Relaxed structures: C

Biaxial strain was applied to pure C in the (0001) plane. Positive strain is tensile. The atoms and the rest of the lattice relaxed, so that the only stress is the imposed one.

C (R-3m), -1.2% biaxial strain in the (0001) plane, relaxed in rev-vdW-DF2 (VASP):
{"group": "R-3m", "cell": {"a": 2.436, "c": 20.481}, "sites": [["C", "6c", 0, 0, 0.0809], ["C", "6c", 0, 0, 0.2524]]}

C (R-3m), +1.2% biaxial strain in the (0001) plane, relaxed in rev-vdW-DF2 (VASP):
{"group": "R-3m", "cell": {"a": 2.495, "c": 20.611}, "sites": [["C", "6c", 0, 0, 0.0808], ["C", "6c", 0, 0, 0.2525]]}

C (R-3m), +2.4% biaxial strain in the (0001) plane, relaxed in rev-vdW-DF2 (VASP):
{"group": "R-3m", "cell": {"a": 2.525, "c": 20.674}, "sites": [["C", "6c", 0, 0, 0.0808], ["C", "6c", 0, 0, 0.2525]]}

C (R-3m), +2.4% biaxial strain in the (0001) plane, other dimensions held, relaxed in rev-vdW-DF2 (VASP):
{"group": "R-3m", "cell": {"a": 2.525, "c": 20.546}, "sites": [["C", "6c", 0, 0, 0.0807], ["C", "6c", 0, 0, 0.2526]]}
